Relaxed structures: Gd2Ge2O7

Films of Gd2Ge2O7 with (110) faces were cut to different thicknesses. Each has the bulk's composition, and bare surfaces. Indices refer to the conventional cell of the ordered crystal (C2/m). The in-plane lattice was held at the bulk's, and all atoms relaxed.

The (110) surface of Gd2Ge2O7 (C2/m), 5.5 Å film, spin-polarized, relaxed in PBEsol:
11
Lattice="4.9705 0 0 -0.7291 5.7652 0 0 0 17.4081" pbc="T T F"
O 1.535 1.162 6.525
O 3.366 3.593 6.539
Gd -0.077 5.021 7.117
Ge 2.372 2.425 7.374
O 1.201 3.553 8.186
O 3.214 1.61 8.704
O -0.472 5.432 9.222
Ge 4.056 0.794 10.034
Gd 0.806 3.964 10.291
O -0.077 2.058 10.883
O 2.334 5.392 10.869

The (110) surface of Gd2Ge2O7 (C2/m), 11.1 Å film, spin-polarized, relaxed in PBEsol:
22
Lattice="4.9705 0 0 -0.7291 5.7652 0 0 0 22.9439" pbc="T T F"
O 3.54 3.737 6.508
O 2.001 1.179 6.913
Gd 0.118 5.12 7.179
Ge 2.652 2.658 7.543
O 1.351 3.678 8.244
O 3.701 2.264 8.971
O 4.232 5.392 9.153
Ge 3.988 0.826 10.008
Gd 0.557 3.804 10.387
O 2.592 0.054 10.725
O -0.011 1.717 11.177
O 2.198 3.113 11.767
O -0.405 4.776 12.219
Gd 1.63 1.026 12.557
Ge 3.17 4.004 12.936
O 2.196 5.203 13.791
O 3.456 2.566 13.973
O 0.836 1.152 14.699
Ge 4.505 2.172 15.401
Gd 1.34 5.475 15.765
O 0.186 3.651 16.031
O 3.617 1.092 16.436

The (110) surface of Gd2Ge2O7 (C2/m), 16.6 Å film, spin-polarized, relaxed in PBEsol:
33
Lattice="4.9705 0 0 -0.7291 5.7652 0 0 0 28.4798" pbc="T T F"
O 3.382 3.638 6.466
O 1.819 1.088 6.826
Gd -0.044 5.021 7.134
Ge 2.484 2.547 7.483
O 1.207 3.595 8.2
O 3.488 2.173 8.933
O 4.188 5.359 9.142
Ge 3.954 0.812 9.988
Gd 0.647 3.844 10.39
O 2.592 0.033 10.773
O -0.029 1.783 11.076
O 2.152 3.092 12.019
O -0.51 4.883 12.034
Gd 1.474 0.985 12.562
Ge 3.168 4.164 12.973
O 2.176 5.378 13.768
O 3.943 3.22 14.24
O 0.74 1.061 14.712
Ge -0.251 2.275 15.506
Gd 1.442 5.455 15.918
O 3.426 1.557 16.446
O 0.764 3.347 16.461
O 2.945 4.657 17.403
O 1.053 0.641 17.707
Gd 2.269 2.596 18.089
Ge 3.933 5.628 18.492
O 3.699 1.08 19.337
O 4.399 4.266 19.546
O 1.709 2.845 20.28
Ge 0.432 3.892 20.997
Gd 2.961 1.419 21.346
O 1.097 5.352 21.654
O 4.505 2.802 22.014
